Relaxed structures: PtPdSe4

Films of PtPdSe4 with (010) faces were cut to different thicknesses. Each has the bulk's composition, and bare surfaces. Indices refer to the conventional cell of the ordered crystal (P21/c). The in-plane lattice was held at the bulk's, and all atoms relaxed.

PtPdSe4 (P21/c), relaxed in PBEsol (GPAW):
{"group": "P2_1/c", "cell": {"a": 5.737, "b": 5.866, "c": 7.758, "beta": 90.67}, "sites": [["Pd", "2a", 0, 0, 0], ["Pt", "2d", 0.5, 0, 0.5], ["Se", "4e", 0.1125, 0.1196, 0.4054], ["Se", "4e", 0.3868, 0.6206, 0.4048]]}

The (010) surface of PtPdSe4 (P21/c), 5.9 Å film, relaxed in PBEsol (GPAW):
12
Lattice="7.7598 -0.0024 0 -0.067 5.7363 0 0 0 17.3892" pbc="T T F"
Se 2.77 2.091 6.361
Se 0.99 4.951 6.378
Pd 3.076 0.004 7.477
Pt 0.784 2.878 7.523
Se 7.483 0.762 7.718
Se 4.13 3.648 7.688
Se 3.603 0.764 9.671
Se 0.25 3.65 9.701
Pd 6.956 0.003 9.912
Pt 4.664 2.877 9.867
Se 6.65 2.09 11.028
Se 4.87 4.95 11.012

The (010) surface of PtPdSe4 (P21/c), 8.9 Å film, relaxed in PBEsol (GPAW):
18
Lattice="7.7598 -0.0024 0 -0.067 5.7363 0 0 0 20.3505" pbc="T T F"
Se 2.914 2.036 6.305
Se 1.007 4.886 6.306
Pt 0.827 2.77 7.348
Pd 3.146 5.634 7.294
Se 7.572 0.638 7.807
Se 4.176 3.506 7.837
Se 3.086 0.654 9.591
Se 0.767 3.542 9.617
Pd 0 0 10.175
Pt 3.846 2.867 10.175
Se 6.926 2.192 10.733
Se 4.607 5.08 10.759
Se 3.517 2.228 12.514
Se 0.121 5.096 12.543
Pt 6.865 2.964 13.003
Pd 4.547 0.1 13.056
Se 6.686 0.848 14.045
Se 4.779 3.697 14.046

The (010) surface of PtPdSe4 (P21/c), 11.8 Å film, relaxed in PBEsol (GPAW):
24
Lattice="7.7598 -0.0024 0 -0.067 5.7363 0 0 0 23.3118" pbc="T T F"
Se 2.83 2.084 6.31
Se 0.952 4.926 6.326
Pt 0.74 2.8 7.349
Pd 3.108 5.671 7.267
Se 7.468 0.676 7.81
Se 4.18 3.559 7.79
Se 3.154 0.704 9.537
Se 0.645 3.593 9.59
Pt 3.83 2.932 10.118
Pd 7.729 0.062 10.169
Se 4.564 5.135 10.888
Se 6.956 2.262 10.951
Se 3.076 2.263 12.361
Se 0.684 5.136 12.424
Pd 3.849 0.063 13.143
Pt 7.71 2.931 13.193
Se 4.525 3.592 13.722
Se 7.034 0.703 13.775
Se 3.589 0.677 15.502
Se 0.3 3.56 15.522
Pt 4.619 2.799 15.963
Pd 6.988 5.67 16.045
Se 6.71 2.082 17.001
Se 4.832 4.925 16.986
